Relaxed structures: NiS

Films of NiS with (11-20) faces were cut to different thicknesses. Each has the bulk's composition, and bare surfaces. The in-plane lattice was held at the bulk's, and all atoms relaxed.

NiS (P63/mmc), relaxed in PBE (SIESTA):
{"group": "P6_3/mmc", "cell": {"a": 3.445, "c": 5.238}, "sites": [["Ni", "2a", 0, 0, 0], ["S", "2d", "1/3", "2/3", 0.75]]}

The (11-20) surface of NiS (P63/mmc), 3.4 Å film, relaxed in PBE (SIESTA):
8
Lattice="5.2392 0 0 0 5.9663 0 0 0 14.7028" pbc="T T F"
S 1.31 1.492 6.299
S 3.929 4.475 6.299
Ni 0 0 7.351
Ni 2.62 0 7.351
Ni 0 2.983 7.351
Ni 2.62 2.983 7.351
S 3.929 1.492 8.403
S 1.31 4.475 8.403

The (11-20) surface of NiS (P63/mmc), 5.1 Å film, relaxed in PBE (SIESTA):
12
Lattice="5.2392 0 0 0 5.9663 0 0 0 16.4055" pbc="T T F"
S 1.31 1.154 6.457
S 3.929 4.812 6.457
Ni 0 2.983 6.789
Ni 2.62 2.983 6.789
Ni 0 0 8.203
Ni 2.62 0 8.203
S 3.929 1.865 8.203
S 1.31 4.102 8.203
Ni 0 2.983 9.617
Ni 2.62 2.983 9.617
S 1.31 1.154 9.948
S 3.929 4.812 9.948

The (11-20) surface of NiS (P63/mmc), 6.8 Å film, relaxed in PBEsol (VASP):
16
Lattice="5.0777 0 0 0 5.8986 0 0 0 18.1083" pbc="T T F"
S 1.269 1.475 5.841
S 3.808 4.424 5.841
Ni 0 0 6.873
Ni 2.539 0 6.873
Ni 0 2.949 6.873
Ni 2.539 2.949 6.873
S 3.808 1.475 7.909
S 1.269 4.424 7.909
S 1.269 1.475 10.199
S 3.808 4.424 10.199
Ni 0 0 11.236
Ni 2.539 0 11.236
Ni 0 2.949 11.236
Ni 2.539 2.949 11.236
S 3.808 1.475 12.267
S 1.269 4.424 12.267

The (11-20) surface of NiS (P63/mmc), 6.8 Å film, relaxed in PBE (SIESTA):
16
Lattice="5.2392 0 0 0 5.9663 0 0 0 18.1083" pbc="T T F"
S 1.31 1.492 5.766
S 3.929 4.475 5.766
Ni 0 0 6.82
Ni 2.62 0 6.82
Ni 0 2.983 6.82
Ni 2.62 2.983 6.82
S 3.929 1.492 7.871
S 1.31 4.475 7.871
S 1.31 1.492 10.238
S 3.929 4.475 10.238
Ni 0 0 11.288
Ni 2.62 0 11.288
Ni 0 2.983 11.288
Ni 2.62 2.983 11.288
S 3.929 1.492 12.343
S 1.31 4.475 12.343
